Relaxed structures: LaGeI

Sheets with different numbers of (0001) layers were taken from layered LaGeI, stacked as in the bulk. Each sheet stands free in vacuum, and its atoms and in-plane lattice relaxed.

LaGeI (P-3m1), relaxed in r2SCAN+D3(BJ):
{"group": "P-3m1", "cell": {"a": 4.388, "c": 11.688}, "sites": [["Ge", "2d", "1/3", "2/3", 0.0097], ["I", "2d", "1/3", "2/3", 0.6452], ["La", "2c", 0, 0, 0.1745]]}

LaGeI (P-3m1), relaxed in rVV10:
{"group": "P-3m1", "cell": {"a": 4.476, "c": 11.529}, "sites": [["Ge", "2d", "1/3", "2/3", 0.0119], ["I", "2d", "1/3", "2/3", 0.6399], ["La", "2c", 0, 0, 0.1779]]}

LaGeI (P-3m1), relaxed in r2SCAN+D3(BJ)-ATM+SOC:
{"group": "P-3m1", "cell": {"a": 4.394, "c": 11.738}, "sites": [["Ge", "2d", "1/3", "2/3", 0.0098], ["I", "2d", "1/3", "2/3", 0.6467], ["La", "2c", 0, 0, 0.1737]]}

A sheet of LaGeI (P-3m1), 1 layer, relaxed in r2SCAN+D3(BJ):
6
Lattice="4.3855 0 0 -2.1928 3.798 0 0 0 21.3017" pbc="T T F"
I 0 2.532 6.492
La 0 0 8.605
Ge 2.193 1.266 10.539
Ge 0 2.532 10.763
La 0 0 12.697
I 2.193 1.266 14.81

A sheet of LaGeI (P-3m1), 1 layer, relaxed in rVV10:
6
Lattice="4.4667 0 0 -2.2334 3.8683 0 0 0 21.3017" pbc="T T F"
I 0 2.579 6.487
La 0 0 8.593
Ge 2.233 1.289 10.513
Ge 0 2.579 10.788
La 0 0 12.709
I 2.233 1.289 14.815

A sheet of LaGeI (P-3m1), 1 layer, relaxed in r2SCAN+D3(BJ)-ATM+SOC:
6
Lattice="4.3896 0 0 -2.1948 3.8015 0 0 0 21.3017" pbc="T T F"
I 0 2.534 6.494
La 0 0 8.607
Ge 2.195 1.267 10.538
Ge 0 2.534 10.764
La 0 0 12.695
I 2.195 1.267 14.807

A sheet of LaGeI (P-3m1), 2 layers, relaxed in r2SCAN+D3(BJ):
12
Lattice="4.3844 0 0 -2.1922 3.797 0 0 0 32.8289" pbc="T T F"
I 0 2.531 6.406
La 0 0 8.519
Ge 2.192 1.266 10.452
Ge 0 2.531 10.677
La 0 0 12.609
I 2.192 1.266 14.715
I 0 2.531 18.114
La 0 0 20.22
Ge 2.192 1.266 22.152
Ge 0 2.531 22.377
La 0 0 24.31
I 2.192 1.266 26.423

A sheet of LaGeI (P-3m1), 2 layers, relaxed in rVV10:
12
Lattice="4.4692 0 0 -2.2346 3.8704 0 0 0 32.8289" pbc="T T F"
I 0 2.58 6.494
La 0 0 8.598
Ge 2.235 1.29 10.516
Ge 0 2.58 10.793
La 0 0 12.71
I 2.235 1.29 14.808
I 0 2.58 18.021
La 0 0 20.119
Ge 2.235 1.29 22.035
Ge 0 2.58 22.313
La 0 0 24.231
I 2.235 1.29 26.335

A sheet of LaGeI (P-3m1), 2 layers, relaxed in r2SCAN+D3(BJ)-ATM+SOC:
12
Lattice="4.3903 0 0 -2.1952 3.8021 0 0 0 32.8289" pbc="T T F"
I 0 2.535 6.392
La 0 0 8.505
Ge 2.195 1.267 10.434
Ge 0 2.535 10.661
La 0 0 12.59
I 2.195 1.267 14.697
I 0 2.535 18.131
La 0 0 20.239
Ge 2.195 1.267 22.167
Ge 0 2.535 22.395
La 0 0 24.324
I 2.195 1.267 26.437
